Relaxed structures: Mg4TeSe3

In Mg4TeSe3, one Se atom in 12 was replaced by Cl or Bi. All runs used one cell of 32 atoms, in which the atoms and the lattice relaxed.

Cl substituting for Se in Mg4TeSe3 (P-43m), 1 in 12, relaxed in PBEsol (VASP):
{"group": "I-42m", "cell": {"a": 12.097, "c": 12.218}, "sites": [["Cl", "2b", 0, 0, 0.5], ["Mg", "8i", 0.1199, 0.1199, 0.8714], ["Mg", "8i", 0.1203, 0.1203, 0.3601], ["Mg", "16j", 0.1176, 0.3823, 0.1313], ["Se", "2a", 0, 0, 0], ["Se", "4c", 0, 0.5, 0], ["Se", "16j", 0.0019, 0.2502, 0.7514], ["Te", "8i", 0.246, 0.246, 0.5007]]}

Bi substituting for Se in Mg4TeSe3 (P-43m), 1 in 12, spin-polarized, relaxed in PBEsol (VASP):
{"group": "I-42m", "cell": {"a": 12.116, "c": 12.378}, "sites": [["Bi", "2b", 0, 0, 0.5], ["Mg", "8i", 0.121, 0.121, 0.8735], ["Mg", "8i", 0.1261, 0.1261, 0.3503], ["Mg", "16j", 0.1153, 0.3779, 0.6279], ["Se", "2a", 0, 0, 0], ["Se", "4c", 0, 0.5, 0], ["Se", "16j", 0.0013, 0.2549, 0.7585], ["Te", "8i", 0.2465, 0.2465, 0.4997]]}
